Crystal record: AgLiCdO2 (C2/m)

This crystal was built from NaLiCdO2 (C2/m) by replacing Na by Ag.

Method
We optimised the atoms and lattice with plane-wave r2SCAN in our DFT code, keeping the symmetry. We then ran the hybrid HSE06 (our DFT code) on the result. For comparison we relaxed it with PBEsol (our DFT code).

Computing times, on virtual CPUs of a shared Intel Xeon server
Method | k-points | One run
r2SCAN (our DFT code) | 8×8×4 | 2.2 min on 2 CPUs
PBEsol (our DFT code) | 8×8×4 | 2.7 min on 1 CPU
MGGAC (VASP) | 8×8×4 | not given
r2SCAN+D4 (our DFT code) | 8×8×4 | 2.4 min on 1 CPU
HSE06 (our DFT code) | 5×5×2 | 1.7 min on 2 CPUs
HISS (our DFT code) | 5×5×2 | 1.9 min on 2 CPUs
One run is the wall time to compute the 10-atom cell from scratch, at fixed geometry with those k-points, plus any analysis of its bands, orbitals and charges, which differs between methods.

A machine-learned potential finds that this structure, once disturbed, distorts and gains at least 40 meV per atom.

Structure
The crystal is monoclinic (C2/m). Its primitive cell in fractional coordinates:
a, b, c = 5.95, 5.95, 6.692 Å; α, β, γ = 91.87°, 91.87°, 32.91°
Li 0.188 0.188 0.5679
Li 0.812 0.812 0.4321
O 0.1276 0.1276 0.8324
O 0.8724 0.8724 0.1676
O 0.3574 0.3574 0.5635
O 0.6426 0.6426 0.4365
Ag 0.1831 0.1831 0.1491
Ag 0.8169 0.8169 0.8509
Cd 0.4807 0.4807 0.2627
Cd 0.5193 0.5193 0.7373

Li has 4 O at 1.92 to 1.96 Å; Cd has 4 O at 2.15 to 2.49 Å.

Properties
Property | Method and value
Band gap (eV) | r2SCAN gives 0.30, HSE06 gives 1.13, PBEsol gives 0.00
Formation energy (eV/atom) | r2SCAN gives −1.015, PBEsol gives −0.884
Volume per atom (Å³) | r2SCAN gives 12.86, PBEsol gives 12.64
Harmonic-mean electron mass (m_e) | r2SCAN gives 0.161
Harmonic-mean hole mass (m_e) | r2SCAN gives 0.28
Highest TO phonon at Γ (cm⁻¹) | PBEsol gives 573

In r2SCAN the valence edge is mainly O p. The hybrid HISS in our DFT code disagrees on the band gap, giving 1.83 eV.

Stability
At 0 K, PBEsol finds it unstable, with imaginary vibration at the zone centre (down to 63i cm⁻¹).